Relaxed structures from a DFT study of C on O's site in In2O3 (Ia-3)

They can include metastable forms, forms that only their symmetry keeps from distorting, and reference structures, such as a clean host or a free molecule. Many lattices were held, and may come from another functional.

A supercell with the defect (1 C, 32 In and 47 O atoms, charge -1, net moment 1 μB), relaxed in r2SCAN:
80
Lattice="0 0 -10.1756 0 10.1756 0 10.1756 0 0" pbc="T T T"
In 7.631 2.191 -10.173
In 2.545 2.885 -10.163
In 0.001 10.166 -10.159
O 3.688 1.353 -9.192
O 6.518 3.743 -9.208
O 1.424 6.428 -9.2
O 8.738 8.826 -9.183
O 9.192 1.43 -8.844
O 0.964 3.67 -8.847
O 8.832 6.067 -8.753
O 6.057 6.513 -8.832
O 4.119 8.749 -8.831
O 1.348 9.167 -8.758
O 6.421 0.967 -8.741
O 3.752 4.121 -8.745
In 5.089 2.541 -7.961
In -0.001 7.642 -7.959
In 2.883 0.004 -7.644
In 7.971 0.011 -7.626
In 2.201 5.101 -7.643
In 7.291 5.09 -7.636
In 0.001 2.547 -7.31
In 5.09 7.64 -7.287
O 1.314 0.974 -6.667
O 8.838 4.128 -6.539
O 3.752 6.068 -6.519
O 6.431 9.203 -6.507
O 4.109 1.441 -6.403
O 6.064 3.671 -6.436
O 0.974 6.537 -6.427
O 9.215 8.776 -6.41
O 8.701 1.367 -6.108
O 1.439 3.787 -6.112
O 6.52 6.436 -6.061
O 3.662 8.838 -6.066
In 5.083 0 -5.074
In 10.171 0.035 -5.072
In 2.522 2.218 -5.086
In 7.638 2.894 -5.091
In 0.008 5.079 -5.1
In 5.096 5.093 -5.088
In 2.553 7.284 -5.084
In 7.635 7.98 -5.078
O 6.536 1.34 -4.114
O 3.701 3.752 -4.132
O 8.757 6.433 -4.132
O 1.456 8.788 -4.087
C 0.93 1.524 -3.802
O 9.16 3.712 -3.768
O 6.423 4.121 -3.656
O 1.347 6.028 -3.664
O 4.119 6.511 -3.74
O 6.048 8.74 -3.739
O 3.811 0.926 -3.597
O 8.804 9.157 -3.64
In 5.094 2.536 -2.89
In 0.008 7.624 -2.895
In 2.887 5.058 -2.554
In 7.975 5.095 -2.557
In 2.202 0.002 -2.526
In 7.296 10.17 -2.538
In -0.001 2.544 -2.188
In 5.079 7.63 -2.197
O 8.805 0.941 -1.374
O 1.358 4.135 -1.389
O 6.434 6.056 -1.425
O 3.735 9.187 -1.408
O 6.057 1.423 -1.338
O 4.122 3.652 -1.341
O 9.199 6.512 -1.346
O 0.96 8.729 -1.333
O 8.757 3.733 -0.983
O 3.662 6.419 -0.972
O 6.504 8.824 -0.963
O 1.465 1.299 -0.885
In 5.084 0.002 -0.002
In 0 5.091 -0.002
In 5.089 5.081 -0.004
In 7.633 7.29 -0.001
In 2.538 7.962 -0.002

A supercell with the defect (1 C, 64 In and 95 O atoms, charge -1, net moment 1 μB), relaxed in r2SCAN:
160
Lattice="-10.1756 -10.1756 0 -10.1756 0 -10.1756 0 -10.1756 -10.1756" pbc="T T T"
O -11.603 -11.523 -19.37
O -14.289 -13.839 -19.006
O -16.603 -16.233 -18.927
In -13.058 -15.267 -17.808
In -12.374 -10.17 -17.811
In -15.257 -12.717 -17.461
In -10.179 -7.626 -17.495
O -8.87 -9.199 -16.843
O -16.599 -14.284 -16.698
O -13.912 -11.155 -16.689
O -16.253 -18.911 -16.587
O -14.283 -16.689 -16.612
O -11.129 -11.583 -16.588
O -18.919 -16.559 -16.295
O -11.657 -8.808 -16.293
O -13.828 -13.92 -16.234
In -12.714 -17.466 -15.262
In -15.253 -15.259 -15.265
In -17.803 -13.065 -15.266
In -12.712 -12.379 -15.254
In -15.253 -10.176 -15.26
In -5.103 -10.175 -15.255
In -7.66 -7.95 -15.262
In -10.183 -10.141 -15.247
O -13.824 -19.011 -14.3
O -16.646 -16.596 -14.307
O -11.597 -13.943 -14.301
O -8.721 -11.565 -14.261
O -13.829 -8.831 -14.284
C -9.255 -8.644 -13.978
O -11.138 -16.705 -13.922
O -16.237 -13.836 -13.921
O -14.306 -11.602 -13.918
O -11.203 -6.447 -13.946
O -13.905 -16.237 -13.838
O -19.006 -14.3 -13.842
O -8.831 -14.319 -13.836
O -11.551 -11.205 -13.814
O -6.367 -9.248 -13.774
In -15.259 -17.813 -13.067
In -10.166 -12.726 -13.063
In -17.467 -15.287 -12.73
In -12.37 -15.267 -12.724
In -13.053 -10.182 -12.71
In -7.974 -10.173 -12.703
In -2.888 -10.176 -12.725
In -12.384 -5.076 -12.73
In -10.173 -17.815 -12.377
In -15.268 -12.723 -12.378
In -5.092 -12.718 -12.372
In -10.18 -7.619 -12.366
O -11.513 -19.387 -11.616
O -8.831 -16.242 -11.612
O -13.918 -14.296 -11.605
O -16.612 -11.152 -11.601
O -6.435 -11.161 -11.584
O -8.817 -6.033 -11.554
O -11.148 -13.842 -11.524
O -19.384 -11.608 -11.531
O -9.21 -11.618 -11.499
O -11.552 -9.227 -11.538
O -14.304 -8.753 -11.517
O -4.107 -8.75 -11.518
O -6.052 -6.522 -11.519
O -11.152 -3.66 -11.518
O -11.604 -16.61 -11.155
O -16.689 -13.926 -11.153
O -11.592 -6.439 -11.152
O -6.514 -13.927 -11.142
O -13.849 -11.527 -11.141
O -3.66 -11.519 -11.145
O -8.716 -8.87 -11.065
In -7.633 -17.466 -10.177
In -10.177 -15.264 -10.186
In -12.72 -13.063 -10.18
In -17.809 -12.388 -10.183
In -7.634 -12.377 -10.17
In -15.265 -10.176 -10.176
In -10.175 -10.181 -10.16
In -5.089 -10.174 -10.177
In -12.721 -7.982 -10.167
In -2.544 -7.978 -10.183
In -7.629 -7.29 -10.164
In -15.261 -5.092 -10.176
In -10.174 -5.084 -10.168
In -5.089 -5.091 -10.181
In -12.718 -2.886 -10.173
O -8.754 -13.92 -9.209
O -11.61 -11.523 -9.194
O -16.681 -8.827 -9.21
O -6.497 -8.829 -9.187
O -13.834 -6.433 -9.206
O -3.66 -6.432 -9.208
O -8.746 -3.747 -9.195
O -9.208 -16.683 -8.866
O -0.979 -8.747 -8.869
O -11.523 -14.289 -8.759
O -14.299 -13.836 -8.834
O -16.235 -11.6 -8.835
O -6.055 -11.605 -8.828
O -3.746 -9.209 -8.753
O -11.151 -8.75 -8.808
O -9.207 -6.514 -8.815
O -8.828 -0.996 -8.781
O -8.831 -11.157 -8.728
O -13.928 -9.204 -8.738
O -6.428 -6.058 -8.744
O -11.516 -4.113 -8.743
In -10.182 -12.718 -7.973
In -15.271 -7.633 -7.964
In -5.079 -7.634 -7.972
In -10.169 -2.534 -7.963
In -7.973 -15.249 -7.647
In -17.476 -10.169 -7.646
In -12.38 -10.171 -7.624
In -7.282 -10.178 -7.628
In -7.976 -5.09 -7.629
In -2.89 -5.083 -7.638
In -10.171 -7.636 -7.281
In -5.092 -2.538 -7.289
O -13.927 -11.139 -6.509
O -8.824 -9.208 -6.509
O -11.516 -6.062 -6.514
O -1.342 -6.045 -6.542
O -6.433 -4.117 -6.512
O -9.202 -13.809 -6.431
O -11.154 -11.596 -6.431
O -6.049 -8.749 -6.424
O -4.12 -6.505 -6.434
O -9.205 -3.667 -6.429
O -6.508 -11.516 -6.055
O -8.743 -6.438 -6.054
O -3.666 -3.738 -6.063
O -6.519 -1.343 -6.07
O -11.594 -8.833 -6.05
In -10.174 -15.263 -5.106
In -12.724 -12.368 -5.089
In -10.173 -10.179 -5.086
In -7.626 -7.981 -5.085
In -2.543 -7.28 -5.095
In -10.17 -5.098 -5.085
In -5.09 -5.087 -5.087
In -7.628 -2.893 -5.083
O -8.746 -11.522 -4.12
O -6.517 -6.437 -4.117
O -1.424 -3.72 -4.125
O -11.516 -11.14 -3.662
O -6.429 -9.208 -3.659
O -9.199 -8.755 -3.744
O -3.768 -6.053 -3.656
O -6.055 -3.667 -3.739
O -4.114 -1.434 -3.741
In -10.176 -12.724 -2.895
In -5.086 -7.635 -2.887
In -7.974 -10.182 -2.546
In -7.285 -5.094 -2.544
O -3.744 -4.116 -1.423
O -6.059 -6.517 -1.343
O -8.743 -8.839 -0.974
In 0.001 -0.005 -0.004

A supercell with the defect (1 C, 32 In and 47 O atoms, charge -1, net moment 1 μB), relaxed in HSE06:
80
Lattice="0 0 -10.1514 0 10.1514 0 10.1514 0 0" pbc="T T T"
In 2.539 2.878 -10.14
In 0.002 10.142 -10.139
O 3.681 1.349 -9.169
O 6.503 3.732 -9.185
O 1.421 6.411 -9.177
O 8.719 8.803 -9.161
O 9.169 1.424 -8.825
O 0.964 3.66 -8.828
O 6.045 6.495 -8.811
O 4.108 8.729 -8.809
O 6.407 0.966 -8.721
O 3.742 4.108 -8.726
O 8.811 6.054 -8.734
O 1.345 9.143 -8.74
In 5.077 2.534 -7.943
In 0 7.624 -7.943
In 2.876 0.004 -7.625
In 7.954 0.01 -7.61
In 2.195 5.087 -7.626
In 7.273 5.078 -7.619
In 0.001 2.539 -7.294
In 5.078 7.622 -7.268
O 1.312 0.973 -6.654
O 8.816 4.117 -6.526
O 3.742 6.055 -6.503
O 6.416 9.179 -6.49
O 4.097 1.438 -6.387
O 6.051 3.663 -6.423
O 0.973 6.521 -6.414
O 9.191 8.756 -6.396
O 8.679 1.365 -6.099
O 1.433 3.779 -6.102
O 3.655 8.816 -6.053
O 6.503 6.421 -6.049
In 5.07 0.001 -5.061
In 10.144 0.035 -5.06
In 2.514 2.215 -5.073
In 7.619 2.887 -5.081
In 0.007 5.067 -5.09
In 5.083 5.08 -5.076
In 2.546 7.265 -5.072
In 7.616 7.963 -5.067
O 6.52 1.337 -4.103
O 3.693 3.743 -4.12
O 8.737 6.42 -4.121
O 1.453 8.765 -4.074
C 0.924 1.522 -3.799
O 9.132 3.707 -3.763
O 1.344 6.014 -3.658
O 4.108 6.494 -3.731
O 6.034 8.72 -3.729
O 3.802 0.924 -3.587
O 6.407 4.109 -3.649
O 8.78 9.132 -3.633
In 5.081 2.529 -2.884
In 0.008 7.606 -2.89
In 7.957 5.083 -2.553
In 2.881 5.046 -2.548
In 2.199 10.149 -2.521
In 7.278 10.145 -2.532
In 0.001 2.539 -2.188
In 5.068 7.61 -2.191
O 8.784 0.939 -1.372
O 1.356 4.123 -1.385
O 6.42 6.042 -1.421
O 3.728 9.161 -1.403
O 6.045 1.418 -1.336
O 4.112 3.644 -1.339
O 9.176 6.493 -1.345
O 0.961 8.706 -1.331
O 8.739 3.722 -0.986
O 3.656 6.403 -0.971
O 6.489 8.801 -0.963
O 1.463 1.294 -0.889
In 5.073 0 -0.001
In 7.614 2.184 0
In 0.001 5.077 -0.004
In 5.077 5.067 -0.004
In 7.615 7.27 -0.002
In 2.533 7.943 -0.002

A supercell with the defect (1 C, 32 In and 47 O atoms, charge -1, net moment 1 μB), relaxed in PBEsol:
80
Lattice="0 0 -10.1698 0 10.1698 0 10.1698 0 0" pbc="T T T"
In 2.544 2.887 -10.157
In 0 10.159 -10.154
O 3.686 1.352 -9.186
O 6.513 3.74 -9.203
O 1.421 6.425 -9.196
O 8.733 8.82 -9.178
O 9.186 1.426 -8.838
O 0.965 3.669 -8.842
O 8.827 6.064 -8.751
O 6.055 6.508 -8.828
O 4.114 8.746 -8.829
O 1.346 9.163 -8.753
O 6.417 0.968 -8.738
O 3.75 4.118 -8.742
In 5.087 2.54 -7.959
In 10.169 7.638 -7.957
In 2.883 0.005 -7.639
In 7.968 0.01 -7.623
In 2.198 5.098 -7.64
In 7.285 5.087 -7.634
In 0.002 2.544 -7.305
In 5.087 7.636 -7.283
O 1.313 0.971 -6.653
O 8.832 4.123 -6.535
O 3.749 6.065 -6.515
O 6.428 9.196 -6.503
O 4.104 1.44 -6.401
O 6.062 3.67 -6.434
O 0.975 6.53 -6.426
O 9.208 8.772 -6.407
O 8.701 1.365 -6.103
O 1.437 3.782 -6.11
O 6.515 6.432 -6.061
O 3.662 8.832 -6.066
In 5.081 0 -5.075
In 10.163 0.036 -5.067
In 2.518 2.212 -5.08
In 7.633 2.893 -5.092
In 0.009 5.075 -5.1
In 5.093 5.09 -5.086
In 2.552 7.278 -5.083
In 7.63 7.976 -5.077
O 6.53 1.339 -4.112
O 3.699 3.748 -4.129
O 8.754 6.426 -4.129
O 1.451 8.782 -4.089
C 0.943 1.507 -3.788
O 9.16 3.703 -3.77
O 6.423 4.116 -3.657
O 1.347 6.027 -3.665
O 4.116 6.505 -3.74
O 6.046 8.736 -3.738
O 3.811 0.928 -3.599
O 8.799 9.152 -3.641
In 5.092 2.536 -2.891
In 0.009 7.619 -2.896
In 2.887 5.056 -2.553
In 7.974 5.09 -2.556
In 2.197 0.005 -2.526
In 7.288 10.163 -2.537
In 0.001 2.537 -2.188
In 5.075 7.626 -2.195
O 8.801 0.941 -1.375
O 1.356 4.128 -1.391
O 6.43 6.053 -1.425
O 3.729 9.184 -1.41
O 6.055 1.421 -1.339
O 4.119 3.652 -1.342
O 9.193 6.506 -1.347
O 0.959 8.725 -1.333
O 8.755 3.729 -0.988
O 3.662 6.416 -0.974
O 6.497 8.818 -0.965
O 1.46 1.302 -0.881
In 5.08 0.002 -0.003
In 7.626 2.188 0.001
In 0.001 5.087 -0.004
In 5.086 5.078 -0.005
In 7.627 7.283 -0.003
In 2.536 7.961 -0.003
